RuRhAgAl (F-43m)

The starting structure is that of RuNiAl2 (Fm-3m), with Ni replaced by Rh and half of the Al replaced by Ag in one ordered arrangement.

How was it computed?
We optimised the atoms and lattice with plane-wave PBE in VASP, keeping the symmetry. For comparison we relaxed it with the machine-learned potential SevenNet-0.

Computing times, on virtual CPUs of a shared server
Method | k-points | One run
PBE (VASP) | 10×10×10 | 26 s on 1 CPU
r2SCAN (VASP) | 10×10×10 | 2.9 min on 2 CPUs
SevenNet-0 | n/a | under 1 s on 1 CPU
One run is the wall time to compute the 4-atom cell from scratch, at fixed geometry with those k-points, plus any analysis of its bands, orbitals and charges, which differs between methods.

The plasma energy is the unscreened one, from the bands' slopes on the Fermi surface, which was sampled on a fine grid of its own, and not on the k-mesh. It is not the plasmon's energy, which is shifted by transitions between bands. Among metals that have been measured, Drude fits to optical data mostly come within 10% of such values for simple and noble metals. They are up to about 40% lower for transition metals and their compounds, and lower still for strongly correlated ones. The product ρλ of resistivity and mean free path follows from the Fermi surface alone, which was sampled on a fine grid of its own, and not on the k-mesh. It assumes one mean free path λ for all electrons, and gives neither ρ nor λ by itself. The smaller it is, the less resistivity a thin film's or wire's surfaces add. As a guide to real films it is rough: among metals that have been measured, fits to resistivity against thickness match it for some, and are larger for most, at times tenfold.

What does the calculation predict?
Method | Formation energy (eV/atom) | Volume per atom (Å³) | Drude plasma energy (mean over directions), in eV | Resistivity times mean free path, ρλ (mean over directions), in 10⁻¹⁶ Ω m²
PBE | −0.040 | 14.77 | 4.25 | 8.69
SevenNet-0 | −0.070 | 15.05 | n/a | n/a

It has no band gap in PBE, and the states at the Fermi level are mainly Ru d and Rh d.

What is known of its stability?
At 0 K, PBE finds no imaginary vibration at the zone centre.

Where are the atoms?
The crystal is cubic (F-43m). Its primitive cell in extended XYZ format, in Å:
4
Lattice="0 3.0912 3.0912 3.0912 0 3.0912 3.0912 3.0912 0" pbc="T T T"
Al 1.546 1.546 1.546
Ru 3.091 3.091 3.091
Rh 0 0 0
Ag 4.637 4.637 4.637